Relaxed structures from a DFT study of Cu on Ga's site in Ga2O3 (R-3c)

They can include metastable forms and reference structures, such as a clean host or a free molecule. Learned potentials proposed many of the starting structures, and made any amorphous part.

A periodic cell (CuGa75O114, charge +2), relaxed in r2SCAN:
190
Lattice="7.4783 10.0743 4.4812 12.4638 -1.4392 -4.4812 -4.9855 11.5135 -4.4812" pbc="T T T"
O 8.226 8.568 -7.78
O 5.806 10.18 -7.782
O 8.409 11.474 -7.784
Cu 7.479 10.075 -6.863
Ga 7.48 7.167 -6.441
Ga 4.96 11.528 -6.442
Ga 9.996 11.53 -6.442
O 9.213 4.454 -5.609
O 6.5 5.761 -5.605
O 11.48 5.76 -5.598
O 4.239 7.078 -5.605
O 9.203 7.069 -5.605
O 1.741 8.766 -5.598
O 6.745 8.782 -5.599
O 11.693 8.767 -5.605
O 4.014 10.085 -5.606
O 8.961 10.086 -5.603
O 1.745 11.383 -5.609
O 6.725 11.357 -5.602
O 11.704 11.383 -5.605
O 4.232 13.079 -5.604
O 9.219 13.07 -5.606
O 6.503 14.379 -5.605
O 11.478 14.387 -5.609
O 9.215 15.698 -5.598
Ga 7.479 4.314 -4.775
Ga 12.463 4.315 -4.779
Ga -0.002 8.638 -4.779
Ga 4.939 8.648 -4.761
Ga 9.984 8.588 -4.761
Ga 2.489 12.955 -4.775
Ga 7.513 12.987 -4.761
Ga 12.467 12.955 -4.775
Ga 9.975 17.272 -4.779
Ga 12.446 1.437 -4.192
Ga 9.971 5.742 -4.183
Ga 4.986 5.756 -4.19
Ga -2.485 10.091 -4.193
Ga 2.48 10.083 -4.183
Ga 12.464 10.075 -4.19
Ga 4.985 14.393 -4.189
Ga 9.985 14.399 -4.184
Ga 12.476 18.695 -4.192
Ga 7.479 10.074 -4.077
O 8.489 -0.029 -3.377
O 10.72 1.293 -3.361
O 8.237 3.001 -3.362
O 13.214 2.991 -3.358
O 5.968 4.322 -3.364
O 10.954 4.31 -3.362
O 3.254 5.632 -3.361
O 8.237 5.622 -3.36
O 13.218 5.62 -3.359
O 0.752 7.332 -3.358
O 5.76 7.346 -3.39
O 10.722 7.32 -3.357
O -1.525 8.649 -3.359
O 3.472 8.644 -3.357
O 8.46 8.623 -3.369
O 13.439 8.637 -3.361
O 0.748 9.948 -3.362
O 5.731 9.951 -3.368
O 10.701 9.951 -3.391
O 3.243 11.645 -3.36
O 13.216 11.643 -3.364
O -1.747 11.659 -3.361
O 8.245 11.65 -3.368
O 5.973 12.927 -3.389
O 0.973 12.955 -3.362
O 10.956 12.957 -3.361
O -1.775 14.252 -3.376
O 3.252 14.26 -3.364
O 8.243 14.26 -3.358
O 13.225 14.268 -3.363
O 5.744 15.955 -3.361
O 10.733 15.967 -3.362
O 15.724 16 -3.378
O 8.468 17.272 -3.359
O 13.463 17.272 -3.361
O 10.748 18.584 -3.358
Ga 4.992 2.88 -2.541
Ga 9.97 2.882 -2.537
Ga 14.948 2.888 -2.535
Ga -2.48 7.199 -2.535
Ga 2.489 7.195 -2.533
Ga 7.485 7.18 -2.524
Ga 12.468 7.194 -2.533
Ga 0.003 11.514 -2.537
Ga 4.969 11.517 -2.523
Ga 9.982 11.527 -2.525
Ga 14.952 11.518 -2.541
Ga 2.49 15.825 -2.541
Ga 7.48 15.835 -2.533
Ga 12.462 15.829 -2.537
Ga 9.968 20.136 -2.535
Ga 4.995 -0.004 -1.955
Ga 17.449 12.963 -1.956
Ga -0.008 17.265 -1.956
Ga 2.493 4.317 -1.942
Ga 7.478 4.313 -1.946
Ga 12.462 4.319 -1.945
Ga 0.002 8.636 -1.946
Ga 4.984 8.637 -1.931
Ga 9.972 8.633 -1.931
Ga 14.958 8.636 -1.941
Ga 2.489 12.955 -1.946
Ga 7.481 12.954 -1.932
Ga 12.468 12.956 -1.946
Ga 4.985 17.271 -1.941
Ga 9.972 17.269 -1.945
O 4.243 1.565 -1.127
O 1.507 2.858 -1.099
O 6.498 2.878 -1.121
O -0.759 4.181 -1.119
O 4.226 4.181 -1.117
O 9.218 4.184 -1.121
O 1.735 5.883 -1.119
O 6.72 5.888 -1.126
O 11.708 5.887 -1.118
O 16.702 5.887 -1.119
O 4.007 7.196 -1.124
O 8.99 7.195 -1.116
O 13.981 7.197 -1.119
O 1.737 8.506 -1.119
O 6.727 8.507 -1.129
O 11.708 8.507 -1.124
O 16.715 8.511 -1.099
O 4.229 10.206 -1.116
O 9.212 10.206 -1.128
O 14.208 10.205 -1.117
O 1.508 11.513 -1.123
O 6.497 11.51 -1.128
O 11.484 11.511 -1.126
O 16.465 11.529 -1.127
O 4.231 12.825 -1.124
O 9.217 12.823 -1.116
O 14.201 12.824 -1.121
O 1.735 14.521 -1.122
O 6.721 14.52 -1.124
O 11.71 14.526 -1.123
O 4 15.837 -1.117
O 8.991 15.831 -1.119
O 1.726 17.13 -1.127
O 6.72 17.144 -1.118
O 4.214 18.854 -1.101
O 6.493 20.156 -1.119
Ga 2.523 1.426 -0.336
Ga 4.983 5.754 -0.298
Ga 9.972 5.754 -0.29
Ga 2.49 10.076 -0.29
Ga 7.479 10.075 -0.291
Ga 12.469 10.074 -0.298
Ga 17.446 10.108 -0.337
Ga 4.985 14.397 -0.298
Ga 9.974 14.394 -0.291
Ga 2.466 18.69 -0.336
Ga 4.983 2.879 0.289
Ga 2.489 7.197 0.297
Ga 7.479 7.195 0.298
Ga 12.466 7.192 0.297
Ga 4.984 11.515 0.299
Ga 9.973 11.515 0.298
Ga 14.958 11.512 0.29
Ga 2.493 15.833 0.289
Ga 7.482 15.835 0.297
O 5.734 4.442 1.118
O 3.47 5.756 1.119
O 8.458 5.758 1.128
O 5.743 7.066 1.119
O 10.726 7.065 1.128
O 3.249 8.768 1.128
O 8.233 8.767 1.125
O 13.224 8.763 1.119
O 5.969 10.076 1.126
O 10.953 10.076 1.119
O 3.25 11.384 1.128
O 8.235 11.382 1.126
O 13.229 11.38 1.118
O 5.74 13.084 1.12
O 10.727 13.082 1.127
O 3.472 14.402 1.116
O 8.462 14.391 1.128
O 5.743 15.706 1.119
Ga 4.989 8.632 1.939
Ga 9.973 8.639 1.938
Ga 7.475 12.953 1.939
Ga 7.479 10.074 2.534
O 6.502 8.638 3.372
O 9.211 9.945 3.372
O 6.723 11.639 3.371

A periodic cell (CuGa75O114, charge -1, atomic moments summing to 1 μB), relaxed in r2SCAN:
190
Lattice="7.4783 10.0743 4.4812 12.4638 -1.4392 -4.4812 -4.9855 11.5135 -4.4812" pbc="T T T"
O 8.246 8.469 -7.859
O 5.599 10.238 -7.886
O 8.511 11.542 -7.86
Cu 7.475 10.076 -7.047
Ga 5.008 11.49 -6.453
Ga 7.487 7.232 -6.433
Ga 9.942 11.486 -6.42
O 9.215 4.443 -5.601
O 6.501 5.766 -5.605
O 11.489 5.752 -5.603
O 4.224 7.067 -5.601
O 9.226 7.061 -5.596
O 1.73 8.763 -5.604
O 6.719 8.75 -5.581
O 11.73 8.756 -5.593
O 3.992 10.075 -5.598
O 1.726 11.385 -5.597
O 6.727 11.4 -5.601
O 11.716 11.382 -5.603
O 4.234 13.074 -5.607
O 9.221 13.09 -5.599
O 6.498 14.398 -5.599
O 11.488 14.394 -5.599
O 9.214 15.702 -5.605
O 9.084 10.093 -5.476
Ga 7.476 4.325 -4.782
Ga 12.462 4.309 -4.777
Ga -0.003 8.639 -4.777
Ga 4.993 8.642 -4.781
Ga 9.995 8.629 -4.753
Ga 7.48 12.949 -4.781
Ga 12.466 12.95 -4.784
Ga 2.497 12.95 -4.786
Ga 9.97 17.267 -4.778
Ga 7.505 10.073 -4.252
Ga 12.464 1.42 -4.175
Ga 4.986 5.76 -4.193
Ga 9.971 5.756 -4.189
Ga -2.5 10.076 -4.176
Ga 2.495 10.074 -4.191
Ga 12.47 10.076 -4.187
Ga 4.986 14.387 -4.193
Ga 9.971 14.39 -4.189
Ga 12.449 18.723 -4.18
O 8.406 0.032 -3.356
O 10.724 1.324 -3.367
O 8.229 3.016 -3.365
O 13.22 3.011 -3.363
O 5.962 4.32 -3.364
O 10.949 4.317 -3.361
O 3.249 5.628 -3.363
O 8.234 5.629 -3.362
O 13.22 5.627 -3.363
O 0.761 7.324 -3.363
O 5.739 7.318 -3.353
O 10.732 7.316 -3.352
O -1.504 8.63 -3.362
O 3.474 8.635 -3.36
O 13.447 8.629 -3.363
O 0.762 9.944 -3.36
O 5.756 9.942 -3.365
O -1.725 11.633 -3.357
O 3.254 11.643 -3.364
O 13.224 11.647 -3.364
O 10.953 12.949 -3.365
O 0.988 12.952 -3.364
O 5.964 12.959 -3.356
O -1.714 14.269 -3.355
O 3.25 14.264 -3.365
O 8.235 14.267 -3.36
O 13.219 14.264 -3.364
O 15.713 15.949 -3.356
O 5.739 15.958 -3.36
O 10.726 15.958 -3.361
O 8.451 17.264 -3.362
O 13.433 17.276 -3.364
O 10.701 18.573 -3.364
O 8.466 8.632 -3.341
O 10.768 9.934 -3.31
O 8.228 11.65 -3.348
Ga 4.98 2.883 -2.532
Ga 9.967 2.873 -2.536
Ga 14.959 2.868 -2.537
Ga -2.496 7.197 -2.534
Ga 2.497 7.196 -2.535
Ga 7.481 7.203 -2.539
Ga 12.464 7.192 -2.53
Ga 0.003 11.514 -2.532
Ga 4.997 11.505 -2.548
Ga 9.967 11.506 -2.543
Ga 14.956 11.512 -2.537
Ga 2.496 15.831 -2.533
Ga 7.476 15.828 -2.533
Ga 12.468 15.837 -2.537
Ga 9.968 20.158 -2.539
Ga 7.478 4.32 -1.953
Ga 4.991 8.635 -1.954
Ga 14.943 8.636 -1.956
Ga 7.48 12.949 -1.95
Ga 2.499 12.95 -1.954
Ga 12.458 12.954 -1.953
Ga 4.979 0.002 -1.943
Ga 2.492 4.319 -1.949
Ga 12.463 4.316 -1.949
Ga 0.004 8.631 -1.948
Ga 9.97 8.634 -1.936
Ga 17.449 12.949 -1.943
Ga 0.001 17.272 -1.942
Ga 4.985 17.269 -1.947
Ga 9.968 17.271 -1.949
O 16.667 8.503 -1.158
O 4.224 1.571 -1.118
O 1.515 2.885 -1.133
O 6.498 2.88 -1.124
O -0.757 4.187 -1.123
O 4.23 4.192 -1.123
O 9.213 4.187 -1.122
O 1.737 5.886 -1.122
O 6.722 5.884 -1.121
O 11.706 5.88 -1.118
O 16.687 5.885 -1.123
O 4.007 7.194 -1.122
O 8.992 7.192 -1.113
O 13.971 7.193 -1.122
O 1.74 8.502 -1.123
O 6.721 8.503 -1.115
O 11.707 8.497 -1.11
O 4.232 10.201 -1.127
O 9.213 10.204 -1.112
O 14.186 10.206 -1.131
O 1.522 11.514 -1.121
O 6.497 11.514 -1.118
O 11.483 11.519 -1.116
O 16.46 11.512 -1.124
O 4.233 12.825 -1.126
O 9.216 12.826 -1.121
O 14.196 12.829 -1.125
O 1.742 14.521 -1.124
O 6.722 14.52 -1.12
O 11.707 14.523 -1.123
O 4.008 15.829 -1.122
O 8.991 15.831 -1.12
O 1.741 17.146 -1.12
O 6.722 17.139 -1.12
O 4.23 18.832 -1.131
O 6.496 20.148 -1.12
Ga 2.484 1.443 -0.279
Ga 4.986 5.757 -0.293
Ga 9.971 5.753 -0.292
Ga 2.497 10.07 -0.3
Ga 7.476 10.074 -0.292
Ga 12.457 10.074 -0.295
Ga 17.43 10.058 -0.291
Ga 4.986 14.391 -0.294
Ga 9.97 14.392 -0.296
Ga 2.494 18.726 -0.284
Ga 4.988 2.877 0.297
Ga 2.492 7.191 0.293
Ga 7.477 7.194 0.295
Ga 12.463 7.194 0.298
Ga 4.984 11.515 0.288
Ga 9.969 11.516 0.293
Ga 14.939 11.525 0.292
Ga 2.493 15.835 0.295
Ga 7.478 15.833 0.295
O 5.747 4.449 1.121
O 3.473 5.754 1.119
O 8.457 5.754 1.118
O 5.739 7.067 1.121
O 10.727 7.066 1.121
O 3.246 8.759 1.108
O 8.231 8.762 1.12
O 13.212 8.766 1.121
O 5.962 10.077 1.115
O 10.946 10.074 1.121
O 3.246 11.388 1.108
O 8.234 11.386 1.119
O 13.204 11.392 1.119
O 5.74 13.083 1.118
O 10.725 13.086 1.118
O 3.472 14.391 1.119
O 8.456 14.393 1.117
O 5.742 15.703 1.119
Ga 4.981 8.639 1.947
Ga 9.965 8.635 1.952
Ga 7.477 12.95 1.952
Ga 7.475 10.077 2.545
O 6.488 8.639 3.355
O 9.217 9.943 3.356
O 6.716 11.646 3.355

A periodic cell (CuGa75O114, charge +1, atomic moments summing to 0.9 μB), relaxed in r2SCAN:
190
Lattice="7.4783 10.0743 4.4812 12.4638 -1.4392 -4.4812 -4.9855 11.5135 -4.4812" pbc="T T T"
O 8.223 8.568 -7.796
O 5.718 10.208 -7.835
O 8.424 11.475 -7.796
Cu 7.473 10.079 -6.899
Ga 4.963 11.511 -6.463
Ga 7.485 7.184 -6.44
Ga 9.982 11.506 -6.42
O 9.213 4.451 -5.607
O 6.503 5.765 -5.605
O 11.483 5.757 -5.599
O 4.238 7.077 -5.605
O 9.211 7.07 -5.602
O 1.736 8.764 -5.599
O 6.744 8.788 -5.617
O 11.709 8.763 -5.601
O 4.006 10.08 -5.604
O 1.737 11.381 -5.604
O 6.735 11.358 -5.628
O 11.713 11.381 -5.601
O 4.234 13.071 -5.607
O 9.22 13.072 -5.603
O 6.503 14.38 -5.603
O 11.481 14.386 -5.606
O 9.214 15.696 -5.6
O 9.011 10.087 -5.542
Ga 7.479 4.317 -4.775
Ga 12.462 4.311 -4.777
Ga -0.004 8.638 -4.777
Ga 9.989 8.61 -4.761
Ga 4.958 8.65 -4.771
Ga 2.492 12.951 -4.779
Ga 7.505 12.974 -4.769
Ga 12.469 12.952 -4.776
Ga 9.972 17.269 -4.779
Ga 12.445 1.428 -4.188
Ga 9.971 5.748 -4.185
Ga 4.986 5.759 -4.191
Ga -2.492 10.089 -4.186
Ga 2.484 10.079 -4.186
Ga 12.468 10.074 -4.184
Ga 4.986 14.387 -4.192
Ga 9.981 14.396 -4.183
Ga 12.463 18.71 -4.186
Ga 7.503 10.072 -4.124
O 8.451 -0.01 -3.372
O 10.718 1.306 -3.363
O 8.233 3.005 -3.362
O 13.214 2.99 -3.359
O 5.965 4.322 -3.363
O 10.952 4.312 -3.362
O 3.253 5.63 -3.361
O 8.236 5.622 -3.36
O 13.218 5.619 -3.36
O 0.754 7.329 -3.359
O 5.759 7.342 -3.388
O 10.726 7.32 -3.357
O -1.522 8.646 -3.359
O 3.476 8.64 -3.36
O 8.461 8.621 -3.356
O 13.442 8.632 -3.361
O 0.753 9.945 -3.361
O 5.748 9.949 -3.377
O 10.727 9.943 -3.359
O -1.742 11.65 -3.354
O 3.247 11.642 -3.362
O 13.221 11.645 -3.362
O 8.241 11.653 -3.363
O 5.974 12.929 -3.388
O 0.977 12.952 -3.362
O 10.957 12.955 -3.36
O -1.764 14.248 -3.365
O 3.252 14.259 -3.365
O 8.239 14.261 -3.359
O 13.226 14.269 -3.363
O 5.74 15.953 -3.359
O 10.732 15.963 -3.361
O 15.721 15.996 -3.372
O 8.46 17.268 -3.359
O 13.456 17.276 -3.361
O 10.728 18.579 -3.36
Ga 4.988 2.88 -2.537
Ga 9.968 2.878 -2.537
Ga 14.949 2.878 -2.535
Ga -2.482 7.198 -2.533
Ga 2.492 7.195 -2.534
Ga 7.484 7.184 -2.526
Ga 12.466 7.191 -2.532
Ga 0.005 11.512 -2.532
Ga 4.979 11.51 -2.533
Ga 9.983 11.518 -2.527
Ga 14.956 11.515 -2.538
Ga 2.491 15.825 -2.538
Ga 7.477 15.832 -2.533
Ga 12.464 15.832 -2.537
Ga 9.963 20.141 -2.538
Ga 4.988 -0.002 -1.951
Ga -0.007 17.266 -1.951
Ga 2.491 4.314 -1.941
Ga 7.478 4.313 -1.947
Ga 12.462 4.316 -1.946
Ga 0.003 8.635 -1.945
Ga 4.988 8.633 -1.941
Ga 9.973 8.633 -1.933
Ga 14.951 8.635 -1.947
Ga 2.493 12.952 -1.948
Ga 7.481 12.952 -1.938
Ga 12.467 12.955 -1.946
Ga 17.448 12.954 -1.947
Ga 4.983 17.272 -1.94
Ga 9.971 17.269 -1.947
O 4.234 1.564 -1.121
O 1.508 2.861 -1.1
O 6.497 2.877 -1.12
O -0.758 4.181 -1.12
O 4.226 4.181 -1.116
O 9.216 4.182 -1.121
O 1.735 5.881 -1.119
O 6.72 5.885 -1.124
O 11.706 5.881 -1.117
O 16.696 5.884 -1.119
O 4.009 7.192 -1.126
O 8.991 7.193 -1.113
O 13.975 7.193 -1.12
O 1.74 8.502 -1.121
O 6.724 8.504 -1.124
O 11.707 8.501 -1.117
O 16.692 8.501 -1.125
O 4.232 10.202 -1.123
O 9.212 10.205 -1.123
O 14.199 10.204 -1.123
O 1.515 11.512 -1.121
O 6.498 11.51 -1.128
O 11.484 11.516 -1.119
O 16.467 11.514 -1.124
O 4.235 12.825 -1.127
O 9.217 12.823 -1.118
O 14.201 12.826 -1.121
O 1.739 14.521 -1.121
O 6.721 14.519 -1.123
O 11.71 14.526 -1.122
O 4.002 15.836 -1.116
O 8.991 15.831 -1.118
O 1.729 17.135 -1.124
O 6.719 17.142 -1.117
O 4.213 18.851 -1.101
O 6.491 20.154 -1.117
Ga 2.51 1.426 -0.31
Ga 4.983 5.752 -0.296
Ga 9.971 5.751 -0.289
Ga 2.494 10.072 -0.294
Ga 7.478 10.074 -0.292
Ga 12.464 10.072 -0.297
Ga 17.443 10.072 -0.314
Ga 4.985 14.395 -0.295
Ga 9.973 14.393 -0.291
Ga 2.464 18.705 -0.322
Ga 4.98 2.874 0.294
Ga 2.49 7.193 0.295
Ga 7.478 7.194 0.299
Ga 12.462 7.191 0.298
Ga 4.984 11.514 0.295
Ga 9.972 11.515 0.298
Ga 14.952 11.514 0.29
Ga 2.495 15.836 0.292
Ga 7.48 15.833 0.298
O 5.735 4.441 1.12
O 3.47 5.751 1.119
O 8.457 5.756 1.128
O 5.741 7.064 1.121
O 10.723 7.064 1.131
O 3.247 8.762 1.119
O 8.232 8.765 1.125
O 13.215 8.762 1.121
O 5.967 10.075 1.121
O 10.949 10.075 1.121
O 3.249 11.384 1.118
O 8.234 11.382 1.124
O 13.22 11.384 1.119
O 5.74 13.083 1.119
O 10.725 13.083 1.127
O 3.473 14.4 1.119
O 8.459 14.389 1.127
O 5.742 15.704 1.121
Ga 4.983 8.634 1.942
Ga 9.969 8.639 1.944
Ga 7.474 12.949 1.945
Ga 7.477 10.075 2.536
O 6.496 8.64 3.365
O 9.212 9.946 3.369
O 6.721 11.641 3.364

A periodic cell (CuGa31O48, charge +2), relaxed in HSE06:
80
Lattice="-4.9855 -8.6352 0 -9.971 0 0 -4.9855 -2.8784 -8.9624" pbc="T T T"
Ga -14.957 -8.635 -8.671
Ga -9.996 -8.639 -8.659
Ga -12.454 -4.293 -8.66
Ga -7.46 -4.337 -8.66
O -13.948 -10.09 -7.851
O -16.719 -8.773 -7.854
O -14.198 -7.032 -7.854
O -9.066 -10.142 -7.752
O -11.722 -8.772 -7.839
O -9.226 -7.079 -7.837
O -6.48 -5.765 -7.839
O -11.489 -5.741 -7.84
O -9.194 -4.447 -7.837
O -6.62 -2.782 -7.751
O -11.709 -2.729 -7.838
O -14.217 -4.348 -7.746
Ga -12.451 -7.185 -7.018
Ga -7.492 -7.189 -7.017
Ga -9.967 -2.893 -7.018
Cu -4.986 -2.878 -6.82
Ga -12.499 -10.057 -6.437
Ga -17.416 -10.049 -6.438
Ga -14.952 -5.796 -6.435
Ga -9.97 -5.757 -6.423
O -10.72 -10.251 -5.609
O -15.709 -10.203 -5.607
O -13.225 -8.505 -5.605
O -8.227 -8.513 -5.601
O -15.936 -7.2 -5.604
O -10.946 -7.203 -5.6
O -13.227 -5.891 -5.602
O -8.228 -5.879 -5.6
O -10.739 -4.191 -5.602
O -5.701 -4.156 -5.604
O -13.496 -2.856 -5.606
O -8.457 -2.869 -5.603
Ga -14.956 -8.636 -4.759
Ga -9.93 -8.594 -4.756
Ga -12.448 -4.372 -4.754
Ga -7.533 -4.303 -4.756
Ga -12.466 -7.218 -4.184
Ga -7.458 -7.187 -4.183
Ga -9.987 -2.864 -4.185
Ga -4.985 -2.878 -4.034
O -11.463 -8.663 -3.396
O -6.71 -5.597 -3.393
O -9 -4.298 -3.351
O -11.736 -3.011 -3.394
O -6.494 -8.629 -3.349
O -14.195 -7.328 -3.349
O -9.193 -7.324 -3.349
O -11.719 -5.644 -3.348
O -4.006 -4.335 -3.349
O -6.736 -2.998 -3.348
O -9.221 -1.308 -3.35
O -4.211 -1.301 -3.347
Ga -9.97 -5.756 -2.551
Ga -4.997 -5.776 -2.528
Ga -7.489 -1.42 -2.527
Ga -2.468 -1.441 -2.529
Ga -14.956 -8.635 -1.93
Ga -9.944 -8.643 -1.921
Ga -12.483 -4.336 -1.921
Ga -7.483 -4.291 -1.922
O -13.214 -8.759 -1.11
O -8.201 -8.764 -1.077
O -10.704 -7.075 -1.123
O -5.752 -7.067 -1.111
O -13.46 -5.786 -1.077
O -8.465 -5.732 -1.125
O -10.743 -4.467 -1.125
O -5.745 -4.447 -1.12
O -3.248 -2.755 -1.12
O -8.252 -2.722 -1.08
O -10.948 -1.447 -1.11
O -5.962 -1.435 -1.119
Ga -12.425 -7.211 -0.331
Ga -7.485 -7.154 -0.333
Ga -10.003 -2.905 -0.334
Ga -4.984 -2.878 -0.287

A periodic cell (CuGa31O48, charge +1, net moment 1 μB), relaxed in HSE06:
80
Lattice="-4.9855 -8.6352 0 -9.971 0 0 -4.9855 -2.8784 -8.9624" pbc="T T T"
Ga -14.961 -8.633 -8.679
Ga -9.988 -8.643 -8.668
Ga -12.458 -4.304 -8.67
Ga -7.477 -4.318 -8.665
O -13.986 -10.073 -7.856
O -16.714 -8.776 -7.854
O -14.198 -7.034 -7.859
O -9.033 -10.126 -7.791
O -11.714 -8.763 -7.849
O -9.222 -7.078 -7.843
O -6.488 -5.756 -7.848
O -11.491 -5.748 -7.847
O -14.212 -4.374 -7.792
O -9.214 -4.449 -7.845
O -11.714 -2.741 -7.84
O -6.737 -2.744 -7.835
Ga -12.455 -7.192 -7.024
Ga -7.482 -7.195 -7.026
Ga -9.971 -2.883 -7.021
Cu -4.987 -2.878 -6.893
Ga -12.486 -10.074 -6.464
Ga -17.433 -10.079 -6.418
Ga -14.95 -5.779 -6.441
Ga -9.967 -5.757 -6.433
O -15.704 -10.207 -5.603
O -10.706 -10.241 -5.643
O -13.216 -8.512 -5.615
O -8.227 -8.511 -5.61
O -15.93 -7.198 -5.612
O -10.943 -7.203 -5.609
O -13.22 -5.89 -5.609
O -8.223 -5.881 -5.611
O -10.722 -4.194 -5.602
O -5.71 -4.158 -5.63
O -8.454 -2.874 -5.607
O -13.427 -2.867 -5.547
Ga -14.949 -8.637 -4.776
Ga -9.941 -8.613 -4.775
Ga -12.443 -4.347 -4.765
Ga -7.505 -4.306 -4.772
Ga -12.461 -7.209 -4.194
Ga -7.461 -7.19 -4.191
Ga -9.976 -2.873 -4.185
Ga -4.958 -2.883 -4.115
O -11.469 -8.659 -3.4
O -6.492 -8.633 -3.365
O -14.191 -7.328 -3.362
O -9.199 -7.323 -3.369
O -11.71 -5.64 -3.358
O -6.706 -5.608 -3.394
O -8.987 -4.308 -3.356
O -4 -4.339 -3.353
O -11.707 -3.014 -3.358
O -6.716 -3.003 -3.372
O -9.211 -1.31 -3.359
O -4.218 -1.301 -3.365
Ga -9.965 -5.761 -2.551
Ga -4.989 -5.771 -2.532
Ga -7.478 -1.435 -2.539
Ga -2.478 -1.441 -2.534
Ga -14.952 -8.636 -1.945
Ga -9.96 -8.641 -1.947
Ga -12.472 -4.33 -1.934
Ga -7.478 -4.309 -1.938
O -13.213 -8.763 -1.121
O -8.228 -8.771 -1.123
O -10.719 -7.076 -1.135
O -5.744 -7.069 -1.125
O -13.451 -5.779 -1.095
O -8.459 -5.753 -1.13
O -10.732 -4.465 -1.124
O -5.744 -4.448 -1.127
O -3.25 -2.757 -1.123
O -8.247 -2.736 -1.104
O -10.948 -1.438 -1.117
O -5.965 -1.44 -1.13
Ga -12.439 -7.21 -0.316
Ga -7.482 -7.195 -0.317
Ga -9.997 -2.89 -0.328
Ga -4.987 -2.881 -0.299

A periodic cell (CuGa31O48, net moment 2 μB), relaxed in HSE06:
80
Lattice="-4.9855 -8.6352 0 -9.971 0 0 -4.9855 -2.8784 -8.9624" pbc="T T T"
Ga -14.954 -8.636 -8.672
Ga -9.969 -8.642 -8.663
Ga -12.466 -4.316 -8.663
Ga -7.471 -4.315 -8.662
O -13.974 -10.077 -7.848
O -8.985 -10.079 -7.84
O -16.691 -8.761 -7.849
O -11.702 -8.762 -7.843
O -14.196 -7.067 -7.849
O -9.213 -7.069 -7.842
O -11.483 -5.757 -7.843
O -6.498 -5.756 -7.844
O -14.2 -4.448 -7.839
O -9.21 -4.444 -7.842
O -11.706 -2.751 -7.843
O -6.72 -2.744 -7.841
Ga -12.463 -7.199 -7.019
Ga -7.474 -7.197 -7.02
Ga -9.97 -2.877 -7.019
Cu -4.983 -2.881 -6.947
Ga -17.454 -10.076 -6.439
Ga -12.457 -10.081 -6.439
Ga -14.951 -5.753 -6.439
Ga -9.968 -5.758 -6.431
O -15.716 -10.205 -5.607
O -10.727 -10.202 -5.595
O -13.217 -8.514 -5.606
O -8.233 -8.509 -5.605
O -15.93 -7.193 -5.605
O -10.947 -7.198 -5.603
O -13.217 -5.89 -5.604
O -8.232 -5.886 -5.604
O -10.728 -4.194 -5.603
O -5.741 -4.194 -5.597
O -13.439 -2.878 -5.593
O -8.457 -2.88 -5.605
Ga -14.954 -8.637 -4.783
Ga -9.961 -8.627 -4.774
Ga -12.458 -4.331 -4.774
Ga -7.488 -4.316 -4.774
Ga -12.463 -7.203 -4.188
Ga -7.47 -7.195 -4.188
Ga -9.973 -2.875 -4.188
Ga -4.984 -2.879 -4.183
O -11.48 -8.639 -3.365
O -6.496 -8.635 -3.363
O -14.195 -7.324 -3.363
O -9.208 -7.322 -3.364
O -11.706 -5.632 -3.363
O -6.718 -5.626 -3.365
O -8.992 -4.316 -3.364
O -4.005 -4.321 -3.363
O -11.707 -3.007 -3.364
O -6.72 -3.006 -3.362
O -9.214 -1.311 -3.363
O -4.224 -1.311 -3.362
Ga -9.969 -5.758 -2.54
Ga -4.983 -5.759 -2.536
Ga -7.477 -1.441 -2.536
Ga -2.49 -1.44 -2.536
Ga -14.954 -8.636 -1.946
Ga -9.968 -8.639 -1.945
Ga -12.463 -4.319 -1.945
Ga -7.474 -4.318 -1.944
O -13.218 -8.768 -1.123
O -8.231 -8.765 -1.122
O -10.727 -7.072 -1.124
O -5.739 -7.07 -1.124
O -13.441 -5.76 -1.121
O -8.455 -5.759 -1.125
O -10.725 -4.448 -1.125
O -5.74 -4.449 -1.121
O -8.236 -2.752 -1.123
O -3.248 -2.754 -1.121
O -10.949 -1.44 -1.123
O -5.962 -1.441 -1.12
Ga -12.463 -7.201 -0.3
Ga -7.473 -7.197 -0.301
Ga -9.971 -2.878 -0.3
Ga -4.983 -2.88 -0.297
